Mg6GaSn (P4/mmm)

Mg6GaSn was derived from Mg6HgSn (P4/mmm; itself made from Mg3Hg by substitution) by replacing Hg by Ga.

The geometry is from PBE (VASP, 450 eV cutoff) under symmetry constraints. Values from the machine-learned potential SevenNet-0 follow a separate relaxation.

Computing times, on virtual CPUs of a shared server
Method | k-points | One run
PBE (VASP) | 8×8×4 | 87 s on 1 CPU
SevenNet-0 | n/a | under 1 s on 1 CPU
One run is the wall time to compute the 8-atom cell from scratch, at fixed geometry with those k-points, plus any analysis of its bands, orbitals and charges, which differs between methods.

The density of states is a broadened average over interpolated bands, and can be 20% or more from the value at the Fermi level itself. The k-mesh alone can make changes of about 3% in the density of states, so its trend here is hardly resolved.

{"space_group": "P4/mmm (No. 123)", "abc_angstrom": [4.429, 4.429, 8.819], "angles": [90, 90, 90], "sites": [["Mg", "4i", 0, 0.5, 0.2594], ["Mg", "1c", 0.5, 0.5, 0], ["Mg", "1d", 0.5, 0.5, 0.5], ["Sn", "1a", 0, 0, 0], ["Ga", "1b", 0, 0, 0.5]]}

Formation energy (eV/atom): PBE gives −0.110, SevenNet-0 gives −0.099
Volume per atom (Å³): PBE gives 21.63, SevenNet-0 gives 21.71
Bulk modulus (GPa): SevenNet-0 gives 40
Density of states at E_F (states/eV per atom): PBE gives 0.42

It has no band gap in PBE.

At 0 K, SevenNet-0 finds no imaginary vibration in a supercell of 32 atoms.